Relaxed structures: InGa3N4

In InGa3N4, every Ga atom was replaced by Al or Sc. Each began in the structure of InGa3N4, and the atoms and the lattice relaxed within its symmetry.

InGa3N4 (Pm), relaxed in PBE (our DFT code):
{"group": "Pm", "cell": {"a": 5.382, "b": 3.299, "c": 5.751, "beta": 90.09}, "sites": [["Ga", "1a", 0.0034, 0, 0.6663], ["Ga", "1a", 0.4985, 0, 0.3396], ["Ga", "1b", 0.5008, 0.5, 0.8276], ["In", "1b", 0.0001, 0.5, 0.1648], ["N", "1a", 0.1377, 0, 0.3561], ["N", "1a", 0.6309, 0, 0.6678], ["N", "1b", 0.1325, 0.5, 0.8129], ["N", "1b", 0.5962, 0.5, 0.165]]}

InGa3N4 (Pm), relaxed in r2SCAN+D3(BJ)-ATM (our DFT code):
{"group": "Pm", "cell": {"a": 5.311, "b": 3.256, "c": 5.681, "beta": 90.13}, "sites": [["Ga", "1a", 0.0034, 0, 0.6663], ["Ga", "1a", 0.4986, 0, 0.3399], ["Ga", "1b", 0.5009, 0.5, 0.8274], ["In", "1b", 0, 0.5, 0.1644], ["N", "1a", 0.138, 0, 0.3568], ["N", "1a", 0.6311, 0, 0.6679], ["N", "1b", 0.1328, 0.5, 0.8125], ["N", "1b", 0.5952, 0.5, 0.1648]]}

InGa3N4 (Pm), relaxed in LDA (CP2K):
{"group": "Pm", "cell": {"a": 5.304, "b": 3.244, "c": 5.658, "beta": 90.12}, "sites": [["Ga", "1a", 0.0028, 0, 0.6666], ["Ga", "1a", 0.4988, 0, 0.3397], ["Ga", "1b", 0.5007, 0.5, 0.8274], ["In", "1b", 0.9992, 0.5, 0.1643], ["N", "1a", 0.1383, 0, 0.3564], ["N", "1a", 0.6311, 0, 0.6679], ["N", "1b", 0.1331, 0.5, 0.8127], ["N", "1b", 0.596, 0.5, 0.1649]]}

InAl3N4 (Pm), relaxed in PBE (our DFT code):
{"group": "Pm", "cell": {"a": 5.235, "b": 3.222, "c": 5.632, "beta": 90.3}, "sites": [["Al", "1a", 0.0046, 0, 0.6666], ["Al", "1a", 0.4988, 0, 0.3408], ["Al", "1b", 0.5022, 0.5, 0.8264], ["In", "1b", 0.0005, 0.5, 0.1634], ["N", "1a", 0.142, 0, 0.3644], ["N", "1a", 0.6322, 0, 0.6682], ["N", "1b", 0.1346, 0.5, 0.8055], ["N", "1b", 0.5851, 0.5, 0.1647]]}

InSc3N4 (Pmm2), relaxed in PBE (our DFT code):
{"group": "Pmm2", "cell": {"a": 3.744, "b": 4.577, "c": 6.501}, "sites": [["In", "1c", 0.5, 0, 0.1639], ["N", "1a", 0, 0, 0.3446], ["N", "1b", 0, 0.5, 0.6682], ["N", "1c", 0.5, 0, 0.8225], ["N", "1d", 0.5, 0.5, 0.1661], ["Sc", "1a", 0, 0, 0.6674], ["Sc", "1b", 0, 0.5, 0.3344], ["Sc", "1d", 0.5, 0.5, 0.8329]]}

InSc3N4 (Pmm2), relaxed in r2SCAN+D3(BJ)-ATM (our DFT code):
{"group": "Pmm2", "cell": {"a": 3.717, "b": 4.542, "c": 6.453}, "sites": [["In", "1c", 0.5, 0, 0.1643], ["N", "1a", 0, 0, 0.3431], ["N", "1b", 0, 0.5, 0.6679], ["N", "1c", 0.5, 0, 0.824], ["N", "1d", 0.5, 0.5, 0.1661], ["Sc", "1a", 0, 0, 0.6673], ["Sc", "1b", 0, 0.5, 0.334], ["Sc", "1d", 0.5, 0.5, 0.8332]]}

InSc3N4 (Pmm2), relaxed in LDA (CP2K):
{"group": "Pmm2", "cell": {"a": 3.682, "b": 4.489, "c": 6.399}, "sites": [["In", "1c", 0.5, 0, 0.1636], ["N", "1a", 0, 0, 0.3451], ["N", "1b", 0, 0.5, 0.6683], ["N", "1c", 0.5, 0, 0.8221], ["N", "1d", 0.5, 0.5, 0.1661], ["Sc", "1a", 0, 0, 0.6673], ["Sc", "1b", 0, 0.5, 0.3343], ["Sc", "1d", 0.5, 0.5, 0.8332]]}

InAl3N4 (Pm), held on the lattice of InGa3N4, relaxed in PBE (our DFT code):
{"group": "Pm", "cell": {"a": 5.382, "b": 3.299, "c": 5.751, "beta": 90.09}, "sites": [["Al", "1a", 0.0054, 0, 0.6659], ["Al", "1a", 0.4968, 0, 0.3401], ["Al", "1b", 0.5016, 0.5, 0.8266], ["In", "1b", 0.0007, 0.5, 0.165], ["N", "1a", 0.1423, 0, 0.3636], ["N", "1a", 0.6321, 0, 0.6676], ["N", "1b", 0.1346, 0.5, 0.8059], ["N", "1b", 0.5865, 0.5, 0.1652]]}
